Relaxed structures: WAl12

One point defect at a time was put into WAl12: Al vacancy; Al interstitial; H interstitial. The perfect cell has 26 atoms. Its lattice was held, and the atoms relaxed.

A neutral Al vacancy in WAl12 (Im-3), 26-atom cell, relaxed in PBEsol (VASP):
25
Lattice="0 0 -7.54 0 7.54 0 7.54 0 0" pbc="T T T"
Al 2.289 0.037 -6.176
Al 3.846 2.367 -6.111
Al 3.735 5.169 -6.088
Al 5.202 7.529 -6.131
Al 0.01 1.4 -5.249
Al 1.428 3.769 -5.184
Al 6.098 3.778 -5.167
Al 7.518 6.13 -5.223
Al 2.349 1.439 -3.77
Al 5.181 1.422 -3.77
W 3.749 3.75 -3.77
Al 2.354 6.102 -3.77
Al 5.168 6.074 -3.77
Al 1.428 3.769 -2.356
Al 6.098 3.778 -2.373
Al 0.01 1.4 -2.291
Al 7.518 6.13 -2.317
Al 3.735 5.169 -1.452
Al 2.289 0.037 -1.364
Al 3.846 2.367 -1.429
Al 5.202 7.529 -1.409
Al 6.375 2.385 0
Al 1.363 5.199 0
Al 6.106 5.221 0
W 7.495 7.511 0

A neutral Al interstitial in WAl12 (Im-3), 26-atom cell, relaxed in PBEsol (VASP):
{"group": "Pmm2", "cell": {"a": 7.54, "b": 7.54, "c": 7.54}, "sites": [["Al", "1c", 0.5, 0, 0.0421], ["Al", "2e", 0.2501, 0, 0.2369], ["Al", "2e", 0.2987, 0, 0.7756], ["Al", "2f", 0.1907, 0.5, 0.6923], ["Al", "2f", 0.1967, 0.5, 0.3008], ["Al", "2g", 0, 0.1913, 0.8116], ["Al", "2g", 0, 0.2181, 0.1897], ["Al", "2h", 0.5, 0.302, 0.301], ["Al", "2h", 0.5, 0.3069, 0.6808], ["Al", "4i", 0.1919, 0.203, 0.5038], ["Al", "4i", 0.3066, 0.3086, 0.9922], ["W", "1b", 0, 0.5, 0.9918], ["W", "1c", 0.5, 0, 0.487]]}

A neutral H interstitial in WAl12 (Im-3), 26-atom cell, relaxed in PBEsol (VASP):
{"group": "Pmmm", "cell": {"a": 7.54, "b": 7.54, "c": 7.54}, "sites": [["Al", "4u", 0, 0.1934, 0.1865], ["Al", "4v", 0.5, 0.309, 0.3137], ["Al", "4w", 0.3133, 0, 0.1938], ["Al", "4x", 0.1861, 0.5, 0.3093], ["Al", "4y", 0.3064, 0.3152, 0], ["Al", "4z", 0.191, 0.1878, 0.5], ["H", "1b", 0.5, 0, 0], ["W", "1d", 0.5, 0, 0.5], ["W", "1e", 0, 0.5, 0]]}
